Relaxed structures: Ga4Se3S

In Ga4Se3S, every Ga atom was replaced by Al or In. Each began in the structure of Ga4Se3S, and the atoms and the lattice relaxed within its symmetry.

Al4Se3S (P3m1), held on the lattice of Ga4Se3S, relaxed in PBE+D3(BJ) (VASP):
{"group": "P3m1", "cell": {"a": 3.728, "c": 15.729}, "sites": [["Al", "1a", 0, 0, 0.0785], ["Al", "1a", 0, 0, 0.9162], ["Al", "1c", "2/3", "1/3", 0.4245], ["Al", "1c", "2/3", "1/3", 0.587], ["S", "1b", "1/3", "2/3", 0.6487], ["Se", "1b", "1/3", "2/3", 0.3502], ["Se", "1c", "2/3", "1/3", 0.1528], ["Se", "1c", "2/3", "1/3", 0.842]]}
